Relaxed structures: Zr2SeTe3

Shear strain was applied to Zr2SeTe3 between [11-20] and [0001]. The strain is the decrease of the right angle between them, in hundredths of a radian. Only the atoms relaxed in the strained cells.

Zr2SeTe3 (P3m1), +1.5% shear strain between [11-20] and [0001], relaxed in PBE+D3(BJ) (VASP):
6
Lattice="1.9163 0.0144 3.3192 1.9163 0.0144 -3.3192 0.0967 12.8954 0" pbc="T T T"
Te 1.965 4.654 -1.106
Se 2.031 11.232 -1.106
Zr 3.873 6.516 0
Zr 0.105 12.734 0
Te 1.917 1.734 1.106
Te 1.945 8.35 1.106

Zr2SeTe3 (P3m1), +3% shear strain between [11-20] and [0001], relaxed in PBE+D3(BJ) (VASP):
6
Lattice="1.9163 0.0287 3.3192 1.9163 0.0287 -3.3192 0.1935 12.8954 0" pbc="T T T"
Te 2.012 4.668 -1.106
Se 2.148 11.248 -1.104
Zr 3.912 6.543 -0.001
Zr 0.211 12.736 0.001
Te 1.918 1.748 1.107
Te 1.973 8.362 1.104

Zr2SeTe3 (P3m1), +4.5% shear strain between [11-20] and [0001], relaxed in PBE+D3(BJ) (VASP):
6
Lattice="1.9163 0.0431 3.3192 1.9163 0.0431 -3.3192 0.2902 12.8954 0" pbc="T T T"
Te 2.056 4.68 -1.109
Se 2.269 11.268 -1.1
Zr 3.946 6.568 -0.003
Zr 0.322 12.739 0.003
Te 1.924 1.765 1.109
Te 1.996 8.372 1.1
